Relaxed structures: CuZr

Biaxial strain was applied to CuZr in the (100) plane. Positive strain is tensile. The atoms and the rest of the lattice relaxed, so that the only stress is the imposed one.

CuZr (Cmcm), unstable to distortion according to a learned potential, relaxed in r2SCAN (VASP):
{"group": "Cmcm", "cell": {"a": 3.237, "b": 10.459, "c": 4.114}, "sites": [["Cu", "4c", 0, 0.4297, 0.75], ["Zr", "4c", 0, 0.1508, 0.75]]}

CuZr (Cmcm), unstable to distortion according to a learned potential, relaxed in rev-vdW-DF2 (CP2K):
{"group": "Cmcm", "cell": {"a": 3.243, "b": 10.488, "c": 4.121}, "sites": [["Cu", "4c", 0, 0.0711, 0.25], ["Zr", "4c", 0, 0.3482, 0.25]]}

CuZr (Cmcm), -3% biaxial strain in the (100) plane, relaxed in r2SCAN (VASP):
{"group": "Cmcm", "cell": {"a": 3.382, "b": 10.146, "c": 3.99}, "sites": [["Cu", "4c", 0, 0.0724, 0.25], ["Zr", "4c", 0, 0.35, 0.25]]}

CuZr (Cmcm), -3% biaxial strain in the (100) plane, relaxed in PBEsol (GPAW):
{"group": "Cmcm", "cell": {"a": 3.328, "b": 10.083, "c": 3.963}, "sites": [["Cu", "4c", 0, 0.428, 0.75], ["Zr", "4c", 0, 0.1509, 0.75]]}

CuZr (Cmcm), -3% biaxial strain in the (100) plane, relaxed in rev-vdW-DF2 (CP2K):
{"group": "Cmcm", "cell": {"a": 3.388, "b": 10.175, "c": 3.997}, "sites": [["Cu", "4c", 0, 0.4273, 0.75], ["Zr", "4c", 0, 0.1507, 0.75]]}

CuZr (Cmcm), -1.5% biaxial strain in the (100) plane, relaxed in r2SCAN (VASP):
{"group": "Cmcm", "cell": {"a": 3.301, "b": 10.303, "c": 4.052}, "sites": [["Cu", "4c", 0, 0.4288, 0.75], ["Zr", "4c", 0, 0.1504, 0.75]]}

CuZr (Cmcm), -1.5% biaxial strain in the (100) plane, relaxed in PBEsol (GPAW):
{"group": "Cmcm", "cell": {"a": 3.25, "b": 10.239, "c": 4.024}, "sites": [["Cu", "4c", 0, 0.4291, 0.75], ["Zr", "4c", 0, 0.1514, 0.75]]}

CuZr (Cmcm), -1.5% biaxial strain in the (100) plane, relaxed in rev-vdW-DF2 (CP2K):
{"group": "Cmcm", "cell": {"a": 3.309, "b": 10.333, "c": 4.059}, "sites": [["Cu", "4c", 0, 0.0718, 0.25], ["Zr", "4c", 0, 0.3486, 0.25]]}

CuZr (Cmcm), +1.5% biaxial strain in the (100) plane, relaxed in r2SCAN (VASP):
{"group": "Cmcm", "cell": {"a": 3.182, "b": 10.617, "c": 4.175}, "sites": [["Cu", "4c", 0, 0.0697, 0.25], ["Zr", "4c", 0, 0.3489, 0.25]]}

CuZr (Cmcm), +1.5% biaxial strain in the (100) plane, relaxed in PBEsol (GPAW):
{"group": "Cmcm", "cell": {"a": 3.132, "b": 10.551, "c": 4.147}, "sites": [["Cu", "4c", 0, 0.4303, 0.75], ["Zr", "4c", 0, 0.152, 0.75]]}

CuZr (Cmcm), +1.5% biaxial strain in the (100) plane, relaxed in rev-vdW-DF2 (CP2K):
{"group": "Cmcm", "cell": {"a": 3.184, "b": 10.648, "c": 4.182}, "sites": [["Cu", "4c", 0, 0.4294, 0.75], ["Zr", "4c", 0, 0.152, 0.75]]}

CuZr (Cmcm), +3% biaxial strain in the (100) plane, relaxed in r2SCAN (VASP):
{"group": "Cmcm", "cell": {"a": 3.132, "b": 10.774, "c": 4.237}, "sites": [["Cu", "4c", 0, 0.4306, 0.75], ["Zr", "4c", 0, 0.1511, 0.75]]}

CuZr (Cmcm), +3% biaxial strain in the (100) plane, relaxed in PBEsol (GPAW):
{"group": "Cmcm", "cell": {"a": 3.072, "b": 10.707, "c": 4.208}, "sites": [["Cu", "4c", 0, 0.4306, 0.75], ["Zr", "4c", 0, 0.152, 0.75]]}

CuZr (Cmcm), +3% biaxial strain in the (100) plane, relaxed in rev-vdW-DF2 (CP2K):
{"group": "Cmcm", "cell": {"a": 3.125, "b": 10.805, "c": 4.244}, "sites": [["Cu", "4c", 0, 0.4297, 0.75], ["Zr", "4c", 0, 0.152, 0.75]]}

CuZr (Cmcm), +3% biaxial strain in the (100) plane, other dimensions held, relaxed in r2SCAN (VASP):
{"group": "Cmcm", "cell": {"a": 3.236, "b": 10.774, "c": 4.237}, "sites": [["Cu", "4c", 0, 0.4304, 0.75], ["Zr", "4c", 0, 0.1502, 0.75]]}

CuZr (Cmcm), +3% biaxial strain in the (100) plane, other dimensions held, relaxed in PBEsol (GPAW):
{"group": "Cmcm", "cell": {"a": 3.186, "b": 10.707, "c": 4.208}, "sites": [["Cu", "4c", 0, 0.0696, 0.25], ["Zr", "4c", 0, 0.349, 0.25]]}

CuZr (Cmcm), +3% biaxial strain in the (100) plane, other dimensions held, relaxed in rev-vdW-DF2 (CP2K):
{"group": "Cmcm", "cell": {"a": 3.243, "b": 10.805, "c": 4.244}, "sites": [["Cu", "4c", 0, 0.4294, 0.75], ["Zr", "4c", 0, 0.1512, 0.75]]}
